Relaxed structures from a DFT study of interstitial As in SiC (F-43m)

They can include metastable forms and reference structures, such as a clean host or a free molecule. Learned potentials proposed many of the starting structures, and made any amorphous part.

A periodic cell (AsC36Si36, charge -3), relaxed in r2SCAN:
73
Lattice="0 -4.3567 8.7134 8.7134 0 4.3567 -4.3567 8.7134 0" pbc="T T T"
C 1.082 1.121 1.113
C -1.083 3.289 1.086
Si -2.165 4.418 2.138
Si 2.149 0.021 2.217
Si -0.006 2.208 2.204
Si 2.199 4.391 2.206
Si 0.012 6.586 2.182
C -1.079 5.489 3.243
C 1.067 -1.075 3.275
C -1.108 1.108 3.283
C 3.206 1.06 3.304
C 1.086 3.298 3.278
C 3.305 5.482 3.258
C 1.095 7.653 3.287
Si -2.178 2.3 4.294
Si 0.011 4.422 4.343
Si 4.398 4.371 4.315
Si -2.181 6.555 4.348
Si -0.051 0.006 4.399
Si 4.345 0.01 4.378
Si 6.538 2.134 4.421
Si 2.166 2.196 4.365
Si 2.208 6.571 4.351
C 3.273 3.283 5.417
C -1.05 3.36 5.437
C -3.22 5.423 5.433
C 1.114 5.484 5.43
C 5.475 5.491 5.405
C 3.286 7.65 5.447
C 3.253 -1.082 5.453
C 1.074 1.102 5.459
C 5.445 1.06 5.5
Si 0.056 -2.241 6.542
Si 4.361 -2.152 6.529
Si 2.17 0.023 6.546
As -2.117 1.066 6.518
Si 4.349 2.201 6.544
Si 0.068 2.277 6.549
Si -2.137 4.401 6.539
Si 2.215 4.378 6.501
Si 4.37 6.556 6.522
Si 6.54 -0.003 6.562
C 5.453 3.357 7.542
C 3.292 5.433 7.549
C 1.082 -1.081 7.619
C 5.46 -1.098 7.601
C 3.252 1.092 7.619
C -3.249 3.364 7.631
C 1.15 3.356 7.611
C -1.073 5.487 7.637
C -0.798 1.384 7.906
Si 6.537 -2.249 8.621
Si 0.009 -4.316 8.724
Si 2.17 -2.15 8.72
Si 0.041 0.027 8.743
Si 2.197 2.225 8.705
Si -0.002 4.376 8.706
Si 4.36 4.382 8.682
Si 4.393 -0.025 8.757
Si -2.147 2.288 8.757
C 5.165 1.458 9.517
C 7.76 -1.36 9.686
C 5.422 -3.272 9.813
C 3.222 -1.081 9.825
C 1.136 1.13 9.841
C 3.219 3.371 9.798
C -1.093 3.361 9.861
Si 6.236 -0.951 10.594
Si 4.253 -2.231 10.907
Si 4.315 2.31 10.88
Si 2.157 4.391 10.903
C 7.622 -3.263 12.001
C 5.323 -1.338 12.12

A periodic cell (AsC36Si36, charge -1), relaxed in r2SCAN:
73
Lattice="0 -4.3567 8.7134 8.7134 0 4.3567 -4.3567 8.7134 0" pbc="T T T"
C -1.105 3.272 1.12
As 1.173 1.119 1.182
Si 2.123 4.289 2.197
Si -2.206 4.353 2.195
Si 0.034 6.468 2.188
Si 2.374 -0.234 2.414
Si -0.181 2.325 2.424
C 1.061 -1.163 3.339
C -1.173 1.071 3.348
C -1.1 5.415 3.286
C 3.235 5.439 3.303
C 1.092 7.589 3.276
C 3.321 1.062 3.353
C 1.05 3.309 3.393
Si -0.035 -0.015 4.377
Si 4.393 -0.036 4.394
Si 2.166 2.186 4.373
Si 6.551 2.157 4.396
Si 4.34 4.342 4.36
Si -0.028 4.364 4.432
Si -2.194 6.476 4.39
Si 2.171 6.508 4.371
C 3.258 -1.115 5.403
C 1.066 1.108 5.41
C -3.301 5.385 5.445
C 5.458 1.068 5.477
C -1.133 3.23 5.45
C 3.263 3.255 5.45
C 1.083 5.448 5.465
C 5.426 5.434 5.462
C 3.256 7.618 5.458
Si -0.087 -2.207 6.441
Si 4.352 -2.17 6.536
Si 2.168 0.025 6.465
Si -0.028 2.162 6.541
Si 4.343 2.171 6.544
Si -2.214 4.289 6.521
Si 2.159 4.333 6.539
Si 4.341 6.513 6.549
Si 6.531 -0.012 6.564
C 0.91 -1.026 7.351
C -1.085 5.342 7.539
C 5.459 -1.118 7.599
C -1.103 1.06 7.63
C 3.237 1.1 7.606
C -3.293 3.183 7.585
C 1.062 3.25 7.622
C 5.43 3.243 7.63
C 3.245 5.416 7.624
Si 2.417 -1.811 8.006
Si 6.492 -2.202 8.686
Si 0.035 -0.056 8.706
Si 4.288 -0.095 8.663
Si -2.188 2.139 8.718
Si 2.162 2.164 8.701
Si -0.037 4.33 8.712
Si 4.327 4.314 8.705
Si 6.46 2.142 8.763
C 2.056 -1.605 9.672
C 5.416 -3.305 9.799
C 7.545 -1.119 9.756
C 5.384 1.026 9.801
C 1.105 1.068 9.793
C -1.057 3.184 9.824
C 3.249 3.232 9.798
C 3.434 -1.067 10.06
Si 6.512 -0.028 10.896
Si 4.307 2.103 10.878
Si 2.141 4.308 10.863
Si 4.438 -2.221 10.997
C 7.569 -3.292 11.932
C 5.495 -1.111 12.048
Si 4.232 4.217 12.887

A periodic cell (AsC36Si36, charge +1), relaxed in r2SCAN:
73
Lattice="0 -4.3567 8.7134 8.7134 0 4.3567 -4.3567 8.7134 0" pbc="T T T"
C 1.099 1.141 1.098
C -1.085 3.292 1.091
Si -2.166 4.429 2.144
Si 2.149 0.019 2.189
Si 0.018 2.22 2.195
Si 0.01 6.59 2.168
C -1.068 5.497 3.243
C 3.243 5.515 3.244
C 1.087 -1.072 3.262
C -1.074 1.121 3.286
C 3.185 1.058 3.306
C 1.098 3.316 3.266
C 1.085 7.682 3.273
C 5.298 2.922 3.515
Si -2.153 2.308 4.272
Si 0.017 4.42 4.341
Si 4.406 4.423 4.3
Si -2.155 6.561 4.34
Si 0.018 0.028 4.364
Si 4.351 0.023 4.388
Si 2.166 2.221 4.366
Si 2.18 6.589 4.356
Si 6.532 2.09 4.527
C -1.05 3.315 5.426
C 3.278 3.309 5.412
C -3.183 5.413 5.42
C 1.098 5.5 5.439
C 5.481 5.508 5.419
C 3.282 7.67 5.445
C 3.264 -1.064 5.456
C 1.085 1.122 5.454
C 5.439 1.032 5.551
Si 0.156 -2.236 6.514
Si 4.368 -2.135 6.532
Si 2.18 0.044 6.528
Si 4.355 2.225 6.53
Si 0.045 2.26 6.513
Si -2.124 4.381 6.526
Si 2.2 4.382 6.483
Si 4.384 6.566 6.503
Si 6.558 0.008 6.582
C 3.305 5.432 7.535
C 1.106 -1.063 7.615
C 3.243 1.14 7.611
C -3.262 3.361 7.616
C 1.111 3.361 7.623
C 5.461 3.355 7.552
C -1.066 5.504 7.635
C 5.468 -1.066 7.654
C -0.988 1.258 7.667
Si 6.609 -2.204 8.545
Si 0.023 -4.302 8.731
Si 2.191 -2.131 8.721
Si -0.003 0.024 8.692
Si 4.353 0.077 8.691
Si 2.165 2.239 8.704
Si -2.167 2.283 8.73
Si 0.012 4.437 8.706
Si 4.381 4.392 8.68
C 5.3 1.424 9.586
C 7.824 -1.31 9.671
C 3.278 -1.023 9.826
C 1.078 1.137 9.783
C -1.059 3.369 9.819
C 3.21 3.385 9.782
C 5.504 -3.091 9.874
Si 6.45 -1.452 10.805
Si 2.161 0.071 10.894
Si 4.286 2.329 10.877
Si 2.174 4.396 10.921
Si 4.174 -2.209 10.958
As 6.116 0.663 11.099
C 7.626 -3.205 11.978

A periodic cell (AsC36Si36, charge +1, atomic moments summing to 0.9 μB), relaxed in r2SCAN:
73
Lattice="0 -4.3567 8.7134 8.7134 0 4.3567 -4.3567 8.7134 0" pbc="T T T"
C 1.082 1.138 1.073
C -1.092 3.315 1.095
Si 2.142 0.018 2.178
Si 0.009 2.227 2.174
Si -2.176 4.428 2.155
Si 0 6.583 2.165
C -1.09 1.132 3.235
C -1.081 5.496 3.244
C 1.077 -1.057 3.257
C 3.197 1.064 3.28
C 1.094 3.309 3.262
C 3.275 5.49 3.26
C 1.083 7.66 3.273
C 5.285 3.076 3.427
Si -2.16 2.281 4.292
Si 0.011 4.415 4.337
Si -2.165 6.574 4.332
Si 4.338 0.019 4.367
Si -0.01 0.066 4.365
Si 2.17 2.21 4.357
Si 4.353 4.393 4.353
Si 2.184 6.575 4.357
Si 6.493 2.176 4.532
C 3.264 -1.068 5.446
C -1.054 3.323 5.429
C 3.264 3.289 5.428
C -3.191 5.418 5.421
C 1.098 5.489 5.437
C 5.456 5.497 5.41
C 3.266 7.671 5.435
C 1.115 1.124 5.458
C 5.422 1.061 5.508
Si 0.182 -2.214 6.518
Si 4.357 -2.145 6.524
Si 2.199 0.046 6.527
Si 4.345 2.215 6.54
Si 0.066 2.277 6.527
Si -2.127 4.372 6.53
Si 2.192 4.377 6.492
Si 4.37 6.577 6.509
Si 6.543 0.018 6.552
C 3.294 5.428 7.538
C 5.455 -1.066 7.632
C 1.109 -1.047 7.615
C 3.267 1.125 7.629
C -3.271 3.337 7.616
C 5.453 3.334 7.571
C 1.129 3.356 7.635
C -1.071 5.489 7.633
C -0.999 1.292 7.734
Si 6.558 -2.224 8.542
Si 0.002 -4.312 8.721
Si 2.187 -2.137 8.713
Si -0.005 0.035 8.708
Si 4.35 0.034 8.719
Si 2.181 2.224 8.71
Si -2.186 2.279 8.74
Si 0.003 4.405 8.712
Si 4.374 4.385 8.685
C 7.833 -1.39 9.595
C 5.32 1.298 9.702
C 3.256 -1.047 9.813
C 1.09 1.133 9.795
C -1.081 3.348 9.819
C 3.256 3.338 9.789
C 5.491 -3.145 9.868
As 6.884 0.568 10.525
Si 4.187 -2.182 10.941
Si 6.553 -1.63 10.924
Si 2.172 0.055 10.893
Si 4.32 2.271 10.901
Si 2.169 4.337 10.896
C 7.571 -3.163 11.94

A periodic cell (AsC36Si36, charge +3), relaxed in r2SCAN:
73
Lattice="0 -4.3567 8.7134 8.7134 0 4.3567 -4.3567 8.7134 0" pbc="T T T"
As -3.942 8.301 0.542
C -1.082 3.264 1.097
C 1.173 1.187 1.191
Si -0.013 2.216 2.213
Si -2.173 4.34 2.194
Si 2.162 4.338 2.199
Si -0.008 6.529 2.211
Si 2.234 -0.009 2.257
C 1.086 -1.099 3.334
C -1.086 1.106 3.271
C 3.286 1.099 3.322
C 1.091 3.269 3.293
C -1.107 5.439 3.308
C 3.255 5.419 3.309
C 1.063 7.628 3.305
Si 0.002 0.043 4.364
Si 4.351 0.013 4.408
Si -2.169 2.173 4.371
Si 2.178 2.184 4.387
Si 6.531 2.188 4.377
Si 4.356 4.324 4.397
Si 0.02 4.356 4.366
Si 2.151 6.521 4.371
Si -2.161 6.561 4.391
C -1.058 3.248 5.447
C 3.264 -1.089 5.492
C 1.091 1.1 5.472
C 5.457 1.094 5.467
C 3.258 3.266 5.478
C -3.325 5.407 5.532
C 1.08 5.443 5.465
C 5.436 5.407 5.476
C 3.167 7.544 5.549
Si -0.046 -1.957 6.522
Si 4.352 2.181 6.545
Si -1.998 4.371 6.516
Si 2.17 4.354 6.547
Si 4.375 -2.163 6.552
Si 2.182 0.029 6.556
Si 6.512 0.026 6.574
Si 0.015 2.166 6.568
Si 4.376 6.494 6.599
C -3.235 3.23 7.512
C 1.086 -1.053 7.648
C 5.439 -1.081 7.639
C 5.454 3.253 7.643
C -1.083 5.461 7.644
C -1.101 1.105 7.659
C 3.272 1.111 7.662
C 1.091 3.279 7.657
C 3.249 5.437 7.663
Si 4.352 4.345 8.615
Si 6.518 -2.154 8.727
Si 2.187 -2.144 8.718
Si -0.007 0.021 8.748
Si 4.349 -0.012 8.721
Si 2.146 2.169 8.73
Si -0.011 4.361 8.727
Si -2.158 2.154 8.809
C 5.376 -3.225 9.778
C 3.258 -1.074 9.817
C 7.593 -1.012 9.772
C 1.091 1.1 9.844
C 5.451 1.07 9.798
C -1.059 3.274 9.833
C 3.291 3.316 9.906
Si 4.326 -2.153 10.918
Si 6.525 0.016 10.925
Si 4.333 1.991 10.889
Si 1.956 4.411 10.89
Si 4.306 4.401 11.089
C 7.533 -3.169 11.82
C 5.443 -1.088 11.995

A periodic cell (AsC36Si36, charge +5), relaxed in r2SCAN:
73
Lattice="0 -4.3567 8.7134 8.7134 0 4.3567 -4.3567 8.7134 0" pbc="T T T"
As 0.038 0.038 0.041
C 1.135 1.144 1.147
C -1.054 3.313 1.138
Si 2.204 0.029 2.242
Si 0 2.207 2.231
Si 2.203 4.181 2.213
Si -2.172 4.375 2.217
Si -0.176 6.562 2.221
C 1.123 -1.06 3.312
C -1.058 1.117 3.304
C 3.309 1.112 3.298
C 1.106 3.264 3.322
C -1.092 5.454 3.322
C 3.264 5.513 3.268
C 1.157 7.619 3.267
Si 0.033 0.034 4.393
Si 4.359 0.055 4.421
Si -2.126 2.214 4.375
Si 2.209 2.183 4.411
Si 6.548 2.251 4.416
Si 0.022 4.376 4.399
Si 4.41 4.361 4.417
Si -2.164 6.568 4.407
Si 2.194 6.554 4.581
C 3.31 -1.074 5.473
C 1.121 1.11 5.484
C 5.49 1.113 5.465
C -1.061 3.296 5.474
C 3.29 3.304 5.468
C -3.247 5.463 5.495
C 1.099 5.46 5.507
C 5.463 5.483 5.473
C 3.296 7.651 5.538
Si 0.061 -2.108 6.549
Si 2.211 0.019 6.546
Si 0.022 2.201 6.543
Si 4.397 2.213 6.547
Si -2.105 4.412 6.547
Si 4.379 -2.141 6.591
Si 6.548 0.059 6.608
Si 2.215 4.384 6.57
Si 4.414 6.547 6.614
C 3.32 1.099 7.625
C -3.184 3.295 7.65
C 1.099 3.309 7.632
C 5.477 -1.056 7.655
C 1.138 -1.048 7.668
C -1.046 1.123 7.663
C 5.463 3.285 7.664
C -1.054 5.475 7.661
C 3.29 5.464 7.671
Si 2.205 2.199 8.535
Si 2.223 -2.152 8.724
Si 6.575 -2.123 8.735
Si 0.008 0.005 8.721
Si 4.4 0.023 8.738
Si 0.026 4.393 8.737
Si 4.414 4.41 8.723
Si -2.128 2.184 8.76
C 5.462 -3.207 9.813
C 3.313 -1.082 9.821
C 7.662 -1.061 9.835
C 5.515 1.097 9.815
C -1.083 3.318 9.825
C 1.15 1.148 9.871
C 3.265 3.259 9.872
Si 4.388 -2.148 10.933
Si 6.594 0.014 10.925
Si 2.203 2.201 10.918
Si 4.582 2.19 10.904
Si 2.197 4.579 10.908
C 7.653 -3.178 12.012
C 5.47 -1.045 12.006

A periodic cell (AsC36Si36, charge -2, atomic moments summing to 0.4 μB), relaxed in r2SCAN:
73
Lattice="0 -4.3567 8.7134 8.7134 0 4.3567 -4.3567 8.7134 0" pbc="T T T"
Si 0.006 0.044 0.021
C 1.083 1.12 1.112
C -1.084 3.294 1.082
Si -2.168 4.423 2.134
Si 2.145 0.022 2.215
Si -0.001 2.21 2.195
Si 0.012 6.592 2.178
C -1.08 5.494 3.241
C 1.066 -1.074 3.273
C -1.1 1.111 3.282
C 3.201 1.058 3.304
C 1.089 3.302 3.275
C 3.296 5.486 3.259
C 1.094 7.659 3.286
Si -2.167 2.305 4.288
Si 0.014 4.424 4.34
Si 4.403 4.372 4.315
Si -2.183 6.556 4.35
Si -0.044 0.004 4.402
Si 4.348 0.013 4.384
Si 6.536 2.129 4.426
Si 2.168 2.196 4.365
Si 2.2 6.573 4.358
C -1.047 3.348 5.435
C 3.275 3.283 5.417
C -3.218 5.422 5.434
C 1.11 5.481 5.431
C 5.472 5.495 5.406
C 3.253 -1.079 5.452
C 1.077 1.105 5.461
C 5.447 1.06 5.503
C 3.285 7.65 5.451
Si 0.057 -2.243 6.536
Si 4.359 -2.154 6.523
Si 2.176 0.025 6.545
Si 4.357 2.2 6.54
Si 0.079 2.284 6.539
Si -2.14 4.395 6.533
Si 2.216 4.378 6.494
Si 4.37 6.553 6.521
Si 6.539 -0.001 6.56
C 5.46 3.355 7.545
C 3.296 5.427 7.546
C 1.079 -1.077 7.615
C 5.461 -1.102 7.6
C 3.27 1.092 7.633
C -3.253 3.364 7.636
C 1.153 3.357 7.611
C -1.075 5.482 7.635
C -0.825 1.401 7.875
Si 6.544 -2.258 8.608
Si 2.166 -2.153 8.719
Si 0.037 0.032 8.737
Si 2.199 2.226 8.709
Si 0.005 4.382 8.713
Si 4.368 4.384 8.687
Si 4.416 -0.029 8.777
Si -2.159 2.297 8.766
C 5.204 1.47 9.552
C 7.756 -1.36 9.683
C 5.427 -3.259 9.816
C 3.219 -1.079 9.823
C 1.123 1.135 9.828
C 3.223 3.372 9.8
C -1.094 3.363 9.86
Si 6.213 -0.981 10.572
Si 4.237 -2.238 10.91
Si 2.192 0.042 10.908
As 6.565 1.001 10.91
Si 4.309 2.317 10.892
Si 2.157 4.397 10.902
C 7.624 -3.26 12.002
C 5.321 -1.349 12.119

A periodic cell (AsC36Si36, atomic moments summing to 0.4 μB), relaxed in r2SCAN:
73
Lattice="0 -4.3567 8.7134 8.7134 0 4.3567 -4.3567 8.7134 0" pbc="T T T"
C -1.108 3.275 1.12
As 1.185 1.142 1.168
Si 2.138 4.312 2.209
Si -2.212 4.355 2.195
Si 0.03 6.471 2.189
Si 2.373 -0.224 2.401
Si -0.18 2.329 2.413
C 1.067 -1.155 3.334
C -1.168 1.07 3.34
C -1.101 5.416 3.286
C 3.243 5.448 3.311
C 1.086 7.59 3.28
C 3.32 1.061 3.353
C 1.06 3.305 3.382
Si -0.035 -0.015 4.374
Si 4.393 -0.034 4.4
Si 2.168 2.183 4.377
Si 6.547 2.157 4.4
Si 4.345 4.343 4.372
Si -0.02 4.364 4.423
Si -2.197 6.475 4.387
Si 2.175 6.514 4.373
C 3.255 -1.12 5.421
C 1.063 1.106 5.412
C -1.121 3.228 5.442
C -3.305 5.386 5.441
C 5.455 1.066 5.479
C 3.265 3.247 5.46
C 1.095 5.441 5.458
C 5.426 5.437 5.465
C 3.252 7.622 5.465
Si -0.112 -2.214 6.422
Si 2.155 0.024 6.457
Si -0.024 2.16 6.542
Si 4.34 2.152 6.55
Si -2.215 4.277 6.499
Si 2.165 4.332 6.54
Si 0.012 6.526 6.509
Si 4.342 6.516 6.549
Si 6.521 -0.011 6.564
C 0.89 -1.03 7.338
C -1.068 5.336 7.507
C 5.423 -1.119 7.609
C -1.098 1.063 7.635
C 3.233 1.054 7.626
C -3.284 3.193 7.591
C 1.068 3.247 7.623
C 5.423 3.239 7.632
C 3.243 5.422 7.624
Si 2.293 -1.942 7.976
Si 6.481 -2.206 8.686
Si 4.34 -0.051 8.725
Si 0.031 -0.049 8.717
Si -2.188 2.138 8.723
Si 2.159 2.154 8.71
Si -0.028 4.325 8.717
Si 4.323 4.315 8.704
Si 6.473 2.148 8.758
C 2.109 -1.561 9.631
C 7.532 -1.115 9.746
C 5.41 -3.303 9.8
C 5.409 1.05 9.819
C 1.103 1.068 9.801
C -1.057 3.187 9.821
C 3.247 3.231 9.798
C 3.452 -1.039 10.067
Si 6.519 -0.025 10.905
Si 4.311 2.115 10.888
Si 2.134 4.307 10.863
Si 4.439 -2.216 11
C 7.563 -3.292 11.932
C 5.495 -1.108 12.053
Si 4.23 4.22 12.893

A periodic cell (AsC36Si36, charge +2, atomic moments summing to 0.6 μB), relaxed in r2SCAN:
73
Lattice="0 -4.3567 8.7134 8.7134 0 4.3567 -4.3567 8.7134 0" pbc="T T T"
C 1.088 1.154 1.086
C -1.079 3.315 1.103
Si 2.147 0.031 2.182
Si 0.019 2.227 2.2
Si -2.17 4.435 2.169
Si 0.004 6.588 2.166
C -1.068 5.502 3.248
C 1.083 -1.056 3.262
C -1.076 1.123 3.276
C 3.196 1.083 3.294
C 1.097 3.319 3.267
C 3.242 5.512 3.251
C 1.083 7.682 3.271
C 5.31 3.007 3.454
Si -2.15 2.278 4.296
Si 0.014 4.417 4.343
Si 4.374 4.45 4.333
Si -2.151 6.576 4.329
Si 0.01 0.039 4.361
Si 4.344 0.034 4.372
Si 2.165 2.23 4.366
Si 2.173 6.586 4.355
Si 6.526 2.15 4.565
C 3.265 -1.052 5.446
C 1.085 1.126 5.45
C -1.055 3.308 5.43
C 3.278 3.316 5.419
C -3.18 5.426 5.409
C 1.094 5.499 5.438
C 5.473 5.51 5.438
C 3.271 7.69 5.427
C 5.426 1.066 5.522
Si 0.209 -2.19 6.485
Si 4.36 -2.135 6.52
Si 2.188 0.056 6.523
Si 4.347 2.236 6.541
Si 0.042 2.253 6.517
Si -2.125 4.382 6.523
Si 2.191 4.388 6.488
Si 4.378 6.584 6.505
Si 6.55 0.026 6.566
C 3.299 5.444 7.538
C 5.454 -1.057 7.627
C 1.113 -1.046 7.616
C 3.252 1.14 7.612
C 5.461 3.339 7.579
C -3.272 3.366 7.612
C 1.112 3.352 7.627
C -1.068 5.504 7.631
C -0.984 1.248 7.685
Si 6.594 -2.179 8.521
Si 0.02 -4.287 8.721
Si 2.189 -2.129 8.71
Si 0.014 0.041 8.706
Si 4.351 0.062 8.684
Si 2.173 2.231 8.703
Si -2.176 2.283 8.736
Si 0.004 4.422 8.695
Si 4.381 4.399 8.679
C 5.343 1.32 9.634
C 7.779 -1.274 9.681
C 3.265 -1.02 9.81
C 1.087 1.144 9.791
C -1.066 3.37 9.819
C 3.243 3.361 9.784
C 5.5 -3.109 9.861
Si 4.158 -2.186 10.921
Si 6.544 -1.771 10.873
Si 2.16 0.073 10.896
Si 4.314 2.288 10.889
Si 2.168 4.343 10.898
As 6.145 0.564 11.188
C 7.585 -3.135 11.931

A periodic cell (AsC36Si36, charge +4, atomic moments summing to 0.3 μB), relaxed in r2SCAN:
73
Lattice="0 -4.3567 8.7134 8.7134 0 4.3567 -4.3567 8.7134 0" pbc="T T T"
As 0.009 -0.005 0.286
C -1.075 3.26 1.099
C 1.153 1.15 1.199
Si -0.016 2.221 2.249
Si 2.158 4.339 2.207
Si -2.165 4.357 2.181
Si -0.021 6.52 2.202
Si 2.219 -0.008 2.252
C 1.085 -1.094 3.305
C -1.092 1.1 3.297
C 3.278 1.093 3.315
C 1.089 3.272 3.308
C -1.103 5.436 3.3
C 3.249 5.412 3.323
C 1.059 7.602 3.317
Si 0.009 0.03 4.378
Si 4.343 0.002 4.407
Si -2.173 2.179 4.388
Si 2.179 2.18 4.394
Si 6.505 2.21 4.411
Si 4.357 4.329 4.407
Si 0.013 4.363 4.377
Si 2.148 6.502 4.388
Si -2.147 6.567 4.365
C 3.261 -1.097 5.492
C 1.096 1.09 5.476
C 5.462 1.075 5.466
C -1.063 3.252 5.464
C 3.268 3.26 5.48
C -3.287 5.423 5.494
C 1.078 5.443 5.479
C 5.439 5.448 5.464
C 3.207 7.562 5.551
Si 0.024 -1.961 6.534
Si 4.354 2.167 6.541
Si 2.164 4.346 6.54
Si -1.976 4.383 6.544
Si 4.376 -2.163 6.561
Si 2.193 0.025 6.558
Si 6.504 0.019 6.61
Si 0.022 2.165 6.563
Si 4.378 6.512 6.585
C -1.095 1.101 7.647
C 5.466 3.248 7.617
C -3.303 3.298 7.606
C 3.245 5.452 7.633
C 1.109 -1.055 7.672
C 5.444 -1.092 7.663
C 3.283 1.099 7.66
C 1.095 3.274 7.66
C -1.068 5.47 7.672
Si 4.358 4.349 8.534
Si 6.531 -2.171 8.744
Si 2.206 -2.143 8.746
Si 4.351 -0.014 8.738
Si 2.149 2.151 8.714
Si 0.001 4.352 8.746
Si 0 0.025 8.755
Si -2.146 2.146 8.777
C 5.417 -3.244 9.819
C 3.264 -1.08 9.84
C 7.609 -1.055 9.806
C 1.093 1.101 9.844
C 5.46 1.069 9.819
C -1.099 3.276 9.826
C 3.286 3.283 9.861
Si 4.335 -2.164 10.93
Si 6.536 0.003 10.927
Si 4.328 1.973 10.909
Si 1.968 4.337 10.899
Si 4.347 4.366 10.867
C 7.652 -3.286 11.939
C 5.454 -1.096 12.003

A periodic cell (AsC36Si36, charge +2, atomic moments summing to 0.6 μB), relaxed in r2SCAN:
73
Lattice="0 -4.3567 8.7134 8.7134 0 4.3567 -4.3567 8.7134 0" pbc="T T T"
Si -4.231 8.485 0.1
C 1.096 1.075 1.027
C -1.056 3.349 1.141
Si 2.221 0.015 2.119
Si 0.018 2.185 2.14
Si 0.037 6.502 2.137
Si -2.164 4.379 2.206
C 1.118 -1.06 3.194
C -1.07 1.11 3.201
C 3.303 1.084 3.223
C 1.117 3.251 3.229
C -1.041 5.446 3.232
C 3.272 5.447 3.24
C 1.099 7.586 3.236
Si -2.002 6.69 4.191
Si 4.424 0.027 4.301
Si 0.03 0.055 4.26
Si 2.21 2.172 4.309
Si 0.027 4.335 4.323
Si 4.337 4.38 4.342
Si 2.189 6.508 4.337
Si 6.428 2.406 4.514
C 3.352 -1.057 5.403
C 1.135 1.066 5.391
C 5.486 1.095 5.408
C -1.037 3.206 5.411
C 3.283 3.251 5.412
C 1.093 5.42 5.402
As -3.295 5.43 5.465
C 5.465 5.413 5.453
C 3.279 7.545 5.483
Si -0.065 -1.741 6.522
Si 2.249 0.014 6.472
Si 6.566 -0.008 6.507
Si 0.05 2.124 6.49
Si 4.368 2.142 6.486
Si 2.163 4.33 6.473
Si 0.04 6.521 6.493
Si 4.379 6.485 6.542
Si -1.987 4.166 6.683
C 5.467 -1.103 7.582
C 1.167 -1.002 7.634
C -1.047 1.045 7.593
C 3.304 1.058 7.565
C -3.188 3.127 7.64
C 1.109 3.228 7.583
C 5.462 3.217 7.562
C -1.015 5.427 7.631
C 3.241 5.405 7.568
Si 4.201 4.158 8.521
Si 2.174 2.079 8.63
Si 2.209 -2.194 8.675
Si 6.553 -2.184 8.665
Si 0.035 0.024 8.731
Si 4.376 -0.024 8.669
Si -2.116 2.087 8.73
Si 6.548 2.158 8.674
Si 0.061 4.334 8.7
C 7.582 -0.956 9.669
C 3.249 3.115 9.693
C 5.514 -3.286 9.794
C 3.296 -1.11 9.767
C 1.118 1.071 9.781
C 5.444 1.089 9.75
C -1.048 3.244 9.773
Si 2.142 4.148 10.718
Si 6.509 0.05 10.845
Si 4.372 2.129 10.849
Si 4.389 -2.185 10.867
Si 2.206 -0.02 10.863
C 7.739 -3.908 11.888
C 5.418 -1.033 11.949
C 7.566 -2.603 12.024

A periodic cell (AsC36Si36, charge +1), relaxed in r2SCAN:
73
Lattice="0 -4.3567 8.7134 8.7134 0 4.3567 -4.3567 8.7134 0" pbc="T T T"
C 0.967 1.164 0.957
C -1.101 3.317 1.053
Si 1.968 0.038 1.96
Si -0.022 2.244 2.145
Si -0.055 6.515 2.114
Si -2.198 4.373 2.152
C 3.004 1.329 2.978
C 1.021 -1.063 3.223
C 1.053 3.333 3.231
C -1.11 5.45 3.245
C 3.276 5.438 3.245
C 1.188 7.555 3.216
C -1.013 1.162 3.33
As 3.604 -0.287 3.576
Si 6.549 2.217 4.329
Si 2.119 2.265 4.327
Si -0.024 4.376 4.34
Si 4.358 4.351 4.33
Si -2.222 6.523 4.31
Si 0.017 0.024 4.372
Si -2.179 2.221 4.364
Si 2.221 6.483 4.379
Si 5.074 -0.401 5.073
C 1.117 1.112 5.427
C -1.095 3.298 5.442
C 3.28 3.259 5.415
C 1.097 5.409 5.442
C -3.287 5.463 5.431
C 5.429 5.453 5.415
C 3.288 7.645 5.438
C 3.239 -1.165 5.552
C 5.619 1.203 5.597
Si -0.01 -2.151 6.509
Si 2.175 0.051 6.548
Si -0.007 2.198 6.516
Si 4.369 2.219 6.542
Si 2.182 4.333 6.525
Si -2.19 4.377 6.519
Si 4.338 6.524 6.513
Si 0.045 6.484 6.58
Si 6.693 0.045 6.67
C 1.076 -1.053 7.582
C 5.476 -1.067 7.643
C -1.106 1.101 7.584
C 3.279 1.124 7.601
C -3.3 3.286 7.585
C 1.081 3.271 7.608
C 5.443 3.301 7.624
C -1.101 5.449 7.625
C 3.254 5.442 7.607
Si 6.545 -2.178 8.712
Si 2.159 -2.133 8.659
Si -0.015 0.031 8.678
Si 4.357 0.041 8.687
Si -2.215 2.18 8.653
Si 2.17 2.201 8.691
Si -0.019 4.356 8.684
Si 4.349 4.372 8.701
C 3.243 -1.028 9.731
C -1.147 3.28 9.72
C 5.414 -3.263 9.781
C 7.622 -1.072 9.784
C 1.074 1.112 9.762
C 5.442 1.111 9.782
C 3.251 3.28 9.781
Si 4.34 -2.094 10.795
Si 2.183 4.392 10.843
Si 2.162 0.036 10.858
Si 6.526 0.011 10.862
Si 4.342 2.191 10.865
C 7.586 -3.241 11.932
C 5.429 -1.094 11.95
Si 4.302 4.376 12.992
